Computed properties of MgPd5Al4 (P4/mmm)

The starting structure is a calculated one from the Alexandria database (agm003648767).

How was it computed?
The DFT code relaxed the cell in r2SCAN, with the DFT code's soft PAW datasets, plane waves to 500 eV, Gaussian smearing of 0.1 eV. A copy was also relaxed with PBEsol and the machine-learned potential PET-OMat-S.

Computing times, on virtual CPUs of a shared AMD EPYC server
Method | k-points | One run
r2SCAN | 11×11×2 | 54 s on 1 CPU
PBEsol | 11×11×2 | 51 s on 1 CPU
r2SCAN+rVV10 | 11×11×2 | 26 s on 1 CPU
HSE06 | 10×10×2 | 50 s on 4 CPUs
HISS | 10×10×2 | 48 s on 4 CPUs
PET-OMat-S | n/a | under 1 s on 1 CPU
One run is the wall time to compute the 10-atom cell from scratch, at fixed geometry with those k-points, plus any analysis of its bands, orbitals and charges, which differs between methods.

The resistivity is only the part that phonons cause in a perfect, ordered crystal, by the Boltzmann equation with harmonic phonons and no thermal expansion. In tests, half of 74 compounds measured 1.1 to 2 times r2SCAN's value, or 1.2 to 2.1 times PBEsol's, in part from their defects. A quarter measured more, carbides often several times as much, and a few about a third less than was computed. The mean over directions is the inverse of the mean conductivity, and is near a polycrystal's value.

What does the calculation predict?
Property | r2SCAN | PBEsol | PET-OMat-S
Formation energy (eV/atom) | −0.881 | −0.876 | −0.857
Volume per atom (Å³) | 14.56 | 14.43 | 14.93
Resistivity from phonons at 300 K (mean over directions), in μΩ cm | 8.23 | 8.52 | n/a
Bulk modulus (GPa) | n/a | 145 | 128

It has no band gap in r2SCAN. It has none in HSE06 or HISS either. The force field EAM has no result, as it relaxes the crystal to another structure.

What is known of its stability?
At 0 K, r2SCAN finds no imaginary vibration in a supercell of 320 atoms.

Where are the atoms?
The crystal is tetragonal (P4/mmm). Its primitive cell in extended XYZ format, in Å:
10
Lattice="3.0578 0 0 0 3.0578 0 0 0 15.5705" pbc="T T T"
Mg 0 0 0
Al 0 0 3.21
Al 0 0 12.361
Al 0 0 6.266
Al 0 0 9.305
Pd 1.529 1.529 7.785
Pd 1.529 1.529 1.78
Pd 1.529 1.529 13.79
Pd 1.529 1.529 4.766
Pd 1.529 1.529 10.804